Relaxed structures: Y2Ni2Sn

In Y2Ni2Sn, a fraction x of the Ni atoms was replaced by Co. Every composition used one cell of 10 atoms with 4 of these sites, and the atoms and the lattice relaxed.

Y2Ni2Sn (P2/m), relaxed in r2SCAN:
{"group": "P2/m", "cell": {"a": 3.907, "b": 3.732, "c": 7.2, "beta": 105.72}, "sites": [["Ni", "2n", 0.3012, 0.5, 0.6027], ["Sn", "1e", 0.5, 0.5, 0], ["Y", "2m", 0.1361, 0, 0.272]]}

Y2Ni2Sn (P2/m), relaxed in PBEsol:
{"group": "P2/m", "cell": {"a": 3.869, "b": 3.682, "c": 7.147, "beta": 105.69}, "sites": [["Ni", "2n", 0.3021, 0.5, 0.6043], ["Sn", "1e", 0.5, 0.5, 0], ["Y", "2m", 0.1361, 0, 0.2721]]}

Y4CoNi3Sn2 (Cm), relaxed in PBEsol:
{"group": "Cm", "cell": {"a": 7.643, "b": 7.443, "c": 7.129, "beta": 105.55}, "sites": [["Co", "2a", 0.4012, 0.5, 0.6023], ["Ni", "2a", 0.0942, 0, 0.3958], ["Ni", "2a", 0.1042, 0.5, 0.397], ["Ni", "2a", 0.4005, 0, 0.604], ["Sn", "2a", 0.0006, 0.5, 0.0009], ["Sn", "2a", 0.4986, 0.5, 0.9965], ["Y", "4b", 0.1819, 0.25, 0.7278], ["Y", "4b", 0.3184, 0.2478, 0.2739]]}

Y2CoNiSn (Pm), relaxed in r2SCAN:
{"group": "Pm", "cell": {"a": 3.81, "b": 3.825, "c": 7.148, "beta": 105.44}, "sites": [["Co", "1b", 0.7006, 0.5, 0.4011], ["Ni", "1b", 0.3, 0.5, 0.6003], ["Sn", "1b", 0.5013, 0.5, 0.0024], ["Y", "1a", 0.1358, 0, 0.2715], ["Y", "1a", 0.8623, 0, 0.7247]]}

Y2CoNiSn (Pm), relaxed in PBEsol:
{"group": "Pm", "cell": {"a": 3.786, "b": 3.756, "c": 7.098, "beta": 105.45}, "sites": [["Co", "1b", 0.301, 0.5, 0.6022], ["Ni", "1b", 0.6988, 0.5, 0.3973], ["Sn", "1b", 0.4987, 0.5, 0.9976], ["Y", "1a", 0.1379, 0, 0.2757], ["Y", "1a", 0.8636, 0, 0.7272]]}

Y4Co3NiSn2 (Cm), spin-polarized, relaxed in PBEsol:
{"group": "Cm", "cell": {"a": 7.511, "b": 7.653, "c": 7.061, "beta": 105.4}, "sites": [["Co", "2a", 0.1011, 0.5, 0.4059], ["Co", "2a", 0.3944, 0.5, 0.5958], ["Co", "2a", 0.4041, 0, 0.5976], ["Ni", "2a", 0.1, 0, 0.3991], ["Sn", "2a", 0.0021, 0.5, 0.0008], ["Sn", "2a", 0.4974, 0.5, 0.9972], ["Y", "4b", 0.1819, 0.2483, 0.7272], ["Y", "4b", 0.3186, 0.2497, 0.2747]]}

Y2Co2Sn (P2/m), spin-polarized, relaxed in r2SCAN:
{"group": "P2/m", "cell": {"a": 3.795, "b": 3.982, "c": 7.139, "beta": 105.39}, "sites": [["Co", "2n", 0.2927, 0.5, 0.5856], ["Sn", "1e", 0.5, 0.5, 0], ["Y", "2m", 0.1354, 0, 0.2703]]}

Y2Co2Sn (P2/m), spin-polarized, relaxed in PBEsol:
{"group": "P2/m", "cell": {"a": 3.742, "b": 3.876, "c": 7.02, "beta": 105.43}, "sites": [["Co", "2n", 0.2961, 0.5, 0.5924], ["Sn", "1e", 0.5, 0.5, 0], ["Y", "2m", 0.1369, 0, 0.2736]]}
